Relaxed structures: In3AlO6

In In3AlO6 at 4 GPa, every In atom was replaced by Sc or Y. Each began in the structure of In3AlO6, and the atoms and the lattice relaxed at 4 GPa within its symmetry.

Sc3AlO6 (Cm), at 4 GPa, relaxed in PBE (VASP):
{"group": "Cm", "cell": {"a": 12.57, "b": 3.225, "c": 5.881, "beta": 96.49}, "sites": [["Al", "2a", 0.0896, 0, 0.8054], ["O", "2a", 0.0194, 0.5, 0.7843], ["O", "2a", 0.1341, 0, 0.1027], ["O", "2a", 0.173, 0, 0.5828], ["O", "2a", 0.3199, 0.5, 0.3984], ["O", "2a", 0.3422, 0.5, 0.8635], ["O", "2a", 0.4891, 0, 0.3211], ["Sc", "2a", 0.1552, 0.5, 0.3302], ["Sc", "2a", 0.3507, 0, 0.6436], ["Sc", "2a", 0.427, 0.5, 0.168]]}
